CsRb2Ir3Te6 (Cm)

CsRb2Ir3Te6 was modelled from CsIrS2 (R3m) by replacing 66.7% of the Cs by Rb in an ordered pattern, then replacing S by Te.

How was it computed?
HSE06: hybrid DFT (our DFT code), gave the structure
r2SCAN: meta-GGA DFT (our DFT code), relaxed for itself
MACE-MPA-0: machine-learned potential, relaxed for itself

Computing times, on virtual CPUs of a shared AMD EPYC server
Method | k-points | One run
HSE06 (our DFT code) | 3×3×3 | 3.6 min on 2 CPUs
r2SCAN (our DFT code) | 5×5×4 | 4 min on 2 CPUs
r2SCAN-L (VASP) | 5×5×4 | not given
mBJ (VASP) | 5×5×4 | not given
DD-r2SCANH (VASP) | 3×3×2 | not given
MACE-MPA-0 | n/a | under 1 s on 1 CPU
One run is the wall time to compute the 12-atom cell from scratch, at fixed geometry with those k-points, plus any analysis of its bands, orbitals and charges, which differs between methods. One run of DD-r2SCANH (VASP) leaves out the run for its permittivity. Semilocal runs correct the energies, forces and stresses of HSE06 (our DFT code) for a coarse k-mesh, and a single run's time leaves them out.

Spin-orbit coupling is left out of the properties listed below, though the crystal holds Ir and Te. The HSE06 k-mesh is coarse, which can put its gap about 0.05 eV off.

Where are the atoms?
{"space_group": "Cm (No. 8)", "abc_angstrom": [7.13, 12.35, 8.465], "angles": [90, 106.34, 90], "sites": [["Te", "2a", 0.4493, 0, 0.3357], ["Te", "4b", 0.443, 0.3328, 0.3357], ["Te", "4b", 0.2144, 0.3321, 0.6466], ["Te", "2a", 0.2183, 0, 0.6471], ["Cs", "2a", 0.0002, 0, 0.9974], ["Rb", "4b", 0.4969, 0.1669, 0.9919], ["Ir", "4b", 0.3298, 0.1665, 0.4898], ["Ir", "2a", 0.8314, 0, 0.4935]]}

What is known of its stability?
At 0 K, HSE06 finds no imaginary vibration at the zone centre.

What does the calculation predict?
Property | HSE06 | r2SCAN | MACE-MPA-0
Band gap (eV) | 1.52 | 1.11 | n/a
Formation energy (eV/atom) | −0.677 | −0.623 | −0.500
Volume per atom (Å³) | 29.81 | 30.09 | 30.48
Bulk modulus (GPa) | n/a | n/a | 45
Shear modulus (GPa) | n/a | n/a | 23
Debye temperature from elasticity (K) | n/a | n/a | 185

In HSE06 the gap is indirect.